Relaxed structures: Ti5Si3

In Ti5Si3, one Si atom in 12 was replaced by Ag, Cd or Pt. All runs used one cell of 32 atoms, in which the atoms and the lattice relaxed.

Ag substituting for Si in Ti5Si3 (P63/mcm), 1 in 12, relaxed in r2SCAN:
{"group": "Amm2", "cell": {"a": 10.282, "b": 12.924, "c": 7.475}, "sites": [["Ag", "2a", 0, 0, 0.6059], ["Si", "2b", 0.5, 0, 0.6089], ["Si", "4c", 0.2454, 0, 0.3922], ["Si", "4d", 0, 0.1964, 0.1987], ["Si", "4e", 0.5, 0.1959, 0.1955], ["Si", "8f", 0.2509, 0.195, 0.8037], ["Ti", "2a", 0, 0, 0.2344], ["Ti", "2b", 0.5, 0, 0.2492], ["Ti", "4c", 0.256, 0, 0.7527], ["Ti", "4d", 0, 0.1274, 0.8834], ["Ti", "4e", 0.5, 0.1257, 0.8749], ["Ti", "8f", 0.1272, 0.1699, 0.4986], ["Ti", "8f", 0.252, 0.1247, 0.1252], ["Ti", "8f", 0.3757, 0.1661, 0.4992]]}

Ag substituting for Si in Ti5Si3 (P63/mcm), 1 in 12, relaxed in PBEsol:
{"group": "Amm2", "cell": {"a": 10.19, "b": 12.853, "c": 7.432}, "sites": [["Ag", "2a", 0, 0, 0.6051], ["Si", "2b", 0.5, 0, 0.6082], ["Si", "4c", 0.2455, 0, 0.3929], ["Si", "4d", 0, 0.1968, 0.199], ["Si", "4e", 0.5, 0.1963, 0.1957], ["Si", "8f", 0.2509, 0.1954, 0.8035], ["Ti", "2a", 0, 0, 0.2329], ["Ti", "2b", 0.5, 0, 0.2483], ["Ti", "4c", 0.2555, 0, 0.7535], ["Ti", "4d", 0, 0.1269, 0.8836], ["Ti", "4e", 0.5, 0.1252, 0.8753], ["Ti", "8f", 0.127, 0.1697, 0.4988], ["Ti", "8f", 0.2517, 0.1243, 0.1249], ["Ti", "8f", 0.3755, 0.1661, 0.4992]]}

Ag substituting for Si in Ti5Si3 (P63/mcm), 1 in 12, relaxed in HSE06:
{"group": "Amm2", "cell": {"a": 10.26, "b": 12.86, "c": 7.445}, "sites": [["Ag", "2a", 0, 0, 0.6065], ["Si", "2b", 0.5, 0, 0.6091], ["Si", "4c", 0.2451, 0, 0.3921], ["Si", "4d", 0, 0.1963, 0.1988], ["Si", "4e", 0.5, 0.1959, 0.1955], ["Si", "8f", 0.2511, 0.1948, 0.8035], ["Ti", "2a", 0, 0, 0.2348], ["Ti", "2b", 0.5, 0, 0.2485], ["Ti", "4c", 0.2569, 0, 0.7534], ["Ti", "4d", 0, 0.1271, 0.8843], ["Ti", "4e", 0.5, 0.1256, 0.8753], ["Ti", "8f", 0.1276, 0.1702, 0.4982], ["Ti", "8f", 0.2525, 0.1243, 0.1249], ["Ti", "8f", 0.3761, 0.1661, 0.4991]]}

Cd substituting for Si in Ti5Si3 (P63/mcm), 1 in 12, relaxed in r2SCAN:
{"group": "Amm2", "cell": {"a": 10.3, "b": 12.963, "c": 7.482}, "sites": [["Cd", "2b", 0.5, 0, 0.6075], ["Si", "2a", 0, 0, 0.6081], ["Si", "4c", 0.2536, 0, 0.3921], ["Si", "4d", 0, 0.1959, 0.1952], ["Si", "4e", 0.5, 0.1962, 0.1992], ["Si", "8f", 0.2481, 0.1946, 0.8033], ["Ti", "2a", 0, 0, 0.2493], ["Ti", "2b", 0.5, 0, 0.2346], ["Ti", "4c", 0.2409, 0, 0.7538], ["Ti", "4d", 0, 0.1259, 0.8742], ["Ti", "4e", 0.5, 0.1294, 0.8847], ["Ti", "8f", 0.1238, 0.1663, 0.499], ["Ti", "8f", 0.248, 0.1256, 0.1257], ["Ti", "8f", 0.3717, 0.1719, 0.4976]]}

Cd substituting for Si in Ti5Si3 (P63/mcm), 1 in 12, relaxed in PBEsol:
{"group": "Amm2", "cell": {"a": 10.212, "b": 12.89, "c": 7.437}, "sites": [["Cd", "2b", 0.5, 0, 0.6068], ["Si", "2a", 0, 0, 0.6073], ["Si", "4c", 0.2533, 0, 0.3927], ["Si", "4d", 0, 0.1962, 0.1954], ["Si", "4e", 0.5, 0.1965, 0.1995], ["Si", "8f", 0.2481, 0.1949, 0.8031], ["Ti", "2a", 0, 0, 0.2481], ["Ti", "2b", 0.5, 0, 0.2331], ["Ti", "4c", 0.2414, 0, 0.7547], ["Ti", "4d", 0, 0.1254, 0.8745], ["Ti", "4e", 0.5, 0.1291, 0.8849], ["Ti", "8f", 0.1239, 0.1663, 0.499], ["Ti", "8f", 0.2483, 0.1251, 0.1254], ["Ti", "8f", 0.3719, 0.1717, 0.4978]]}

Cd substituting for Si in Ti5Si3 (P63/mcm), 1 in 12, relaxed in HSE06:
{"group": "Amm2", "cell": {"a": 10.271, "b": 12.897, "c": 7.456}, "sites": [["Cd", "2a", 0, 0, 0.6083], ["Si", "2b", 0.5, 0, 0.6085], ["Si", "4c", 0.2459, 0, 0.3918], ["Si", "4d", 0, 0.1963, 0.1994], ["Si", "4e", 0.5, 0.196, 0.1953], ["Si", "8f", 0.2521, 0.1946, 0.803], ["Ti", "2a", 0, 0, 0.2352], ["Ti", "2b", 0.5, 0, 0.2491], ["Ti", "4c", 0.2598, 0, 0.7539], ["Ti", "4d", 0, 0.1289, 0.8862], ["Ti", "4e", 0.5, 0.1258, 0.8746], ["Ti", "8f", 0.1285, 0.1723, 0.4971], ["Ti", "8f", 0.2525, 0.1251, 0.1251], ["Ti", "8f", 0.3764, 0.1663, 0.4989]]}

Pt substituting for Si in Ti5Si3 (P63/mcm), 1 in 12, relaxed in r2SCAN:
{"group": "Amm2", "cell": {"a": 10.26, "b": 12.904, "c": 7.469}, "sites": [["Pt", "2a", 0, 0, 0.6049], ["Si", "2b", 0.5, 0, 0.6097], ["Si", "4c", 0.243, 0, 0.3932], ["Si", "4d", 0, 0.1955, 0.1978], ["Si", "4e", 0.5, 0.1963, 0.1954], ["Si", "8f", 0.2518, 0.1958, 0.8043], ["Ti", "2a", 0, 0, 0.2381], ["Ti", "2b", 0.5, 0, 0.2486], ["Ti", "4c", 0.2497, 0, 0.7491], ["Ti", "4d", 0, 0.1254, 0.8804], ["Ti", "4e", 0.5, 0.1253, 0.8759], ["Ti", "8f", 0.1259, 0.1689, 0.5004], ["Ti", "8f", 0.252, 0.1235, 0.1252], ["Ti", "8f", 0.3751, 0.1653, 0.4988]]}

Pt substituting for Si in Ti5Si3 (P63/mcm), 1 in 12, relaxed in PBEsol:
{"group": "Amm2", "cell": {"a": 10.166, "b": 12.837, "c": 7.426}, "sites": [["Pt", "2a", 0, 0, 0.6032], ["Si", "2b", 0.5, 0, 0.609], ["Si", "4c", 0.243, 0, 0.3938], ["Si", "4d", 0, 0.1959, 0.1981], ["Si", "4e", 0.5, 0.1966, 0.1958], ["Si", "8f", 0.2518, 0.196, 0.8041], ["Ti", "2a", 0, 0, 0.2363], ["Ti", "2b", 0.5, 0, 0.2482], ["Ti", "4c", 0.2493, 0, 0.7503], ["Ti", "4d", 0, 0.1248, 0.8809], ["Ti", "4e", 0.5, 0.1248, 0.8763], ["Ti", "8f", 0.1257, 0.1688, 0.5004], ["Ti", "8f", 0.2517, 0.1232, 0.1249], ["Ti", "8f", 0.375, 0.1653, 0.4989]]}

Pt substituting for Si in Ti5Si3 (P63/mcm), 1 in 12, relaxed in HSE06:
{"group": "Amm2", "cell": {"a": 10.238, "b": 12.84, "c": 7.437}, "sites": [["Pt", "2a", 0, 0, 0.6049], ["Si", "2b", 0.5, 0, 0.6101], ["Si", "4c", 0.2422, 0, 0.3932], ["Si", "4d", 0, 0.1952, 0.1978], ["Si", "4e", 0.5, 0.1962, 0.1951], ["Si", "8f", 0.2521, 0.1957, 0.8043], ["Ti", "2a", 0, 0, 0.2375], ["Ti", "2b", 0.5, 0, 0.247], ["Ti", "4c", 0.2499, 0, 0.7494], ["Ti", "4d", 0, 0.1253, 0.8809], ["Ti", "4e", 0.5, 0.125, 0.8765], ["Ti", "8f", 0.1261, 0.1691, 0.5007], ["Ti", "8f", 0.2526, 0.1228, 0.125], ["Ti", "8f", 0.3754, 0.1652, 0.4985]]}
